Orthorhombic MnFeSn from first principles

This crystal was derived from MnFeGa (Pnma) by replacing Ga by Sn.

Method
PBEsol: plane-wave DFT, gave the structure
HSE06: hybrid DFT, relaxed for itself
SevenNet-l3i5: machine-learned potential, relaxed for itself

Computing times, on virtual CPUs of a shared AMD EPYC server
Method | k-points | One run
PBEsol | 6×8×4 | 2.3 min on 1 CPU
r2SCAN | 6×8×4 | 99 s on 2 CPUs
HSE06 | 6×8×4 | 92 s on 16 CPUs
SevenNet-l3i5 | n/a | under 1 s on 1 CPU
PBEsol+DMFT (w2dynamics) | 8×6×4 | not given
One run is the wall time to compute the 12-atom cell from scratch, at fixed geometry with those k-points, plus any analysis of its bands, orbitals and charges, which differs between methods. DMFT's k-points and times are for primitive cells, which can have fewer atoms, and one run covers its bands and all the iterations of its loop.

The formation energy's elemental references include antiferromagnetic fcc Mn. HSE06 tends to make a metal's bands too wide and its moments too large, so a GGA is often nearer to measurement. Bulk MnFeSn was computed with parallel spins. At its relaxed geometry under PBEsol, the lower of two antiparallel starts ends about 45 meV per magnetic atom higher, and no other order was tried.

Properties
Method | Formation energy (eV/atom) | Spin moment per atom (μB) | Volume per atom (Å³) | Bulk modulus (GPa)
PBEsol | 0.140 | 1.64 | 14.49 | 134
HSE06 | n/a | 2.28 | n/a | n/a
SevenNet-l3i5 | 0.077 | n/a | 15.30 | 132

It has no band gap in PBEsol, and the states at the Fermi level are mainly Mn d and Fe d. It has none in HSE06 either. Dynamical mean-field theory (PBEsol+DMFT in w2dynamics; U = 6.6 eV and J = 0.82 eV on Fe d; U = 6 eV and J = 0.76 eV on Mn d) describes the paramagnet at 600 K. Such results depend on U and J. The paramagnet is a bad metal, in which d electrons of Mn scatter too strongly to form quasiparticles, so it has no mass enhancement. It has unscreened d moments of up to 2.9 μB.

Stability
At 0 K, PBEsol finds no imaginary vibration at the zone centre. In PBEsol it is unstable against its elements.

Structure
The crystal is orthorhombic (Pnma). Its primitive cell in fractional coordinates:
a, b, c = 5.281, 4.161, 7.916 Å; α, β, γ = 90°, 90°, 90°
Mn 0.649 0.25 0.7118
Mn 0.351 0.75 0.2882
Mn 0.851 0.75 0.2118
Mn 0.149 0.25 0.7882
Fe 0.626 0.25 0.0368
Fe 0.374 0.75 0.9632
Fe 0.874 0.75 0.5368
Fe 0.126 0.25 0.4632
Sn 0.646 0.25 0.3743
Sn 0.354 0.75 0.6257
Sn 0.854 0.75 0.8743
Sn 0.146 0.25 0.1257